Relaxed structures: LaZn2

In LaZn2 at 3 GPa, every La atom was replaced by Ca, Sr or Gd. Each began in the structure of LaZn2, and the atoms and the lattice relaxed at 3 GPa within its symmetry.

LaZn2 (P6/mmm), at 3 GPa, relaxed in PBEsol:
{"group": "P6/mmm", "cell": {"a": 4.57, "c": 3.384}, "sites": [["La", "1b", 0, 0, 0.5], ["Zn", "2c", "1/3", "2/3", 0]]}

CaZn2 (P6/mmm), at 3 GPa, relaxed in PBEsol:
{"group": "P6/mmm", "cell": {"a": 4.371, "c": 3.55}, "sites": [["Ca", "1b", 0, 0, 0.5], ["Zn", "2c", "1/3", "2/3", 0]]}

SrZn2 (P6/mmm), at 3 GPa, relaxed in PBEsol:
{"group": "P6/mmm", "cell": {"a": 4.445, "c": 3.921}, "sites": [["Sr", "1b", 0, 0, 0.5], ["Zn", "2c", "1/3", "2/3", 0]]}

GdZn2 (P6/mmm), at 3 GPa, spin-polarized, relaxed in PBEsol:
{"group": "P6/mmm", "cell": {"a": 4.407, "c": 3.352}, "sites": [["Gd", "1b", 0, 0, 0.5], ["Zn", "2c", "1/3", "2/3", 0]]}
